Computed properties of Ca2AlBiO6 (I4/m)

Ca2AlBiO6 was modelled from Sr2AlBiO6 (I4/m) by replacing Sr by Ca.

The geometry is from HSE06 (our DFT code, 420 eV cutoff) under symmetry constraints. Values from r2SCAN (our DFT code) follow a separate relaxation.

Computing times, on virtual CPUs of a shared AMD EPYC server
Method | k-points | One run
HSE06 (our DFT code) | 6×6×6 | 74 s on 2 CPUs
HSE06 (VASP) | 3×3×3 | not given
r2SCAN (our DFT code) | 6×6×6 | 39 s on 1 CPU
r2SCAN+D3(BJ) (our DFT code) | 6×6×6 | 20 s on 1 CPU
TASK (VASP) | 6×6×6 | not given
r2SCAN0 (our DFT code) | 4×4×4 | 93 s on 1 CPU
One run is the wall time to compute the 10-atom cell from scratch, at fixed geometry with those k-points, plus any analysis of its bands, orbitals and charges, which differs between methods. Semilocal runs correct the energies, forces and stresses of HSE06 (VASP) for a coarse k-mesh, and a single run's time leaves them out.

A machine-learned potential finds that this structure, once disturbed, distorts and gains at least 52 meV per atom. Spin-orbit coupling is left out of the properties listed below, though the crystal holds Bi.

The crystal is tetragonal (I4/m). Its primitive cell in JSON:
{"lattice_angstrom": [[-2.716, 2.716, 3.9636], [2.716, -2.716, 3.9636], [2.716, 2.716, -3.9636]], "species": ["O", "O", "O", "O", "O", "O", "Al", "Ca", "Ca", "Bi"], "fractional": [[0.2594, 0.2594, 0.0], [0.7406, 0.7406, 0.0], [0.3251, 0.1949, 0.52], [0.6749, 0.8051, 0.48], [0.1949, 0.6749, 0.8699], [0.8051, 0.3251, 0.1301], [0.5, 0.5, 0.0], [0.75, 0.25, 0.5], [0.25, 0.75, 0.5], [0.0, 0.0, 0.0]]}

At 0 K, PBEsol in our DFT code finds it unstable, with imaginary vibration at the zone centre (down to 157i cm⁻¹).

Property | Method and value
Band gap (eV) | HSE06 gives 3.12, r2SCAN gives 2.00
Formation energy (eV/atom) | HSE06 gives −2.260, r2SCAN gives −2.462
Volume per atom (Å³) | HSE06 gives 11.70, r2SCAN gives 11.77
Harmonic-mean electron mass (m_e) | r2SCAN gives 0.413

In HSE06 the gap is direct; the valence edge is mainly O p; the conduction edge is mainly O p and Bi s. r2SCAN0 typically makes a semiconductor's gap 0.7 eV too wide. The hybrid r2SCAN0 in our DFT code disagrees on the band gap, giving 4.21 eV.